Orthorhombic Cs2CrOF4 from first principles

The starting structure is that of Cs2TeOF4 (Cmcm), with Te replaced by Cr.

Method
VASP relaxed the atoms and the lattice in PBE+U, with PBE PAW potentials (O, F, Cr_pv, Cs_sv), a 520 eV cutoff, Gaussian smearing of 0.05 eV, U = 3.7 eV on Cr d and 4×4×3 k-points along the computed cell's own vectors. r2SCAN was run once at that geometry, with no U, from the same starting spins. Its potential for Cr has the 3p shell in the core. The spins are collinear and spin–orbit coupling is left out, so no moment has an orbital part. An atom's moment is the part within a sphere round it, so the atoms' moments needn't add up to the cell's. In a test, such moments on V to Ni lay typically 0.2 to 0.4 μB from measured ordered moments. In a test, a search of spin orders like the one below ended with antiparallel spins for three in four known antiferromagnets, and with parallel ones for seven in eight ferromagnets.

Computing times, on virtual CPUs of a shared server
Method | k-points | Work | Runs | Total CPU time
PBE+U (VASP) | 4×4×3 | 1 cell of 16 atoms, relaxed | 3 | 1.7 h
r2SCAN (VASP) | 4×4×3 | 1 cell of 16 atoms, fixed geometry | 1 | 81 min
A total includes any relaxation, mostly from another method's geometry, and further runs for band edges, spin states, other properties or references, whose cells and meshes can differ.

The PBE+U formation energy is against the pure elements, each relaxed by the same method but with no U on Cr. It includes the fitted corrections of Wang et al. (2021) that the Materials Project uses: −0.687 eV for each O, −0.462 eV for each F and −1.999 eV for each Cr. In a test on known compounds, such values lay typically 0.05 eV per atom from measured enthalpies, and over 0.18 in one case of ten. It doesn't show whether the crystal is stable against other compounds.

Structure
The crystal is orthorhombic, Cmcm (No. 63), with a = 6.390 Å, b = 15.347 Å, c = 7.081 Å. These and the sites are of the conventional cell, and the computed one has 16 atoms.

Element | Site | Position | Spin moment in PBE+U (μB) | Spin moment in r2SCAN (μB)
O | 4c | 0, 0.2424, 3/4 | −0.12 | −0.11
F | 16h | 0.2935, 0.3918, 0.0644 | 0.00 | 0.01
Cr | 4c | 0, 0.1334, 3/4 | 2.09 | 2.02
Cs | 4c | 0, 0.5516, 1/4 | 0.00 | 0.00
Cs | 4c | 0, 0.2401, 1/4 | 0.00 | 0.00

Results
Net spin moment of the 16-atom cell: PBE+U gives 4.00 μB, r2SCAN gives 4.00 μB
Formation energy: PBE+U gives −2.747 eV/atom
Volume: PBE+U gives 21.70 Å³ per atom

In PBE+U the state given has parallel spins, and a gap at the computed k-points. Its spins started with sizes of 4 μB on Cr. The crystal was first relaxed from a start with parallel spins, and one other pattern of signs was then tried at that geometry. The first state is the one given. The other had antiparallel spins that cancel, and lay within 1 meV per atom of Cr of it, above or below. So small a difference leaves the true order open. The relaxation kept the symmetry of the atoms and their starting spins. Any distortions of under 0.02 Å were then averaged out.